K2LiGdCl6 (Fm-3m)

The starting structure is Materials Project mp-1111673.

Method
VASP relaxed the atoms and the lattice in PBE+U, with PBE PAW potentials (Li_sv, Cl, K_sv, Gd), a 520 eV cutoff, Gaussian smearing of 0.05 eV, U = 6 eV on Gd f and 4×4×4 k-points along the computed cell's own vectors. The spins are collinear and spin–orbit coupling is left out, so no moment has an orbital part. An atom's moment is the part within a sphere round it, so the atoms' moments needn't add up to the cell's. In a test, a search of spin orders like the one below ended with antiparallel spins for three in four known antiferromagnets, and with parallel ones for seven in eight ferromagnets.

Computing times, on virtual CPUs of a shared server
Method | k-points | Work | Runs | Total CPU time
PBE+U (VASP) | 4×4×4 | 1 cell of 10 atoms, relaxed | 6 | 3.9 h
A total includes any relaxation, mostly from another method's geometry, and further runs for band edges, spin states, other properties or references, whose cells and meshes can differ.

A machine-learned potential finds that the relaxed structure, once disturbed, distorts and gains about 25 meV per atom or more. The PBE+U formation energy is against the pure elements, each relaxed by the same method. It includes the fitted corrections of Wang et al. (2021) that the Materials Project uses: −0.614 eV for each Cl. In a test on known compounds, such values lay typically 0.05 eV per atom from measured enthalpies, and over 0.18 in one case of ten. It doesn't show whether the crystal is stable against other compounds.

Structure
The crystal is cubic (Fm-3m). Its 10-atom cell in extended XYZ format, in Å:
10
Lattice="0 5.2216 5.2216 5.2216 0 5.2216 5.2216 5.2216 0" pbc="T T T"
Li 5.222 5.222 5.222
Cl 2.66 5.222 5.222
Cl 5.222 5.222 2.66
Cl 7.783 5.222 5.222
Cl 5.222 2.66 5.222
Cl 5.222 7.783 5.222
Cl 5.222 5.222 7.783
K 7.832 7.832 7.832
K 2.611 2.611 2.611
Gd 0 0 0

Spin moments in μB, in the same order of atoms:
PBE+U: 0.00 −0.01 −0.01 −0.01 −0.01 −0.01 −0.01 0.00 0.00 6.85

Results
Property | Method and value
Net spin moment of the 10-atom cell | PBE+U gives 7.00 μB
Formation energy | PBE+U gives −2.452 eV/atom
Volume | PBE+U gives 28.47 Å³ per atom

In PBE+U the state given has parallel spins, and a gap at the computed k-points. Its spins started with sizes of 7 μB on Gd. The crystal was first relaxed from a start with parallel spins, and two other patterns of signs were then tried at that geometry. The first state is the one given. The nearest other had antiparallel spins that cancel, and lay within 1 meV per atom of Gd of it, above or below. So small a difference leaves the true order open. The relaxation kept the symmetry of the atoms and their starting spins. Any distortions of under 0.02 Å were then averaged out.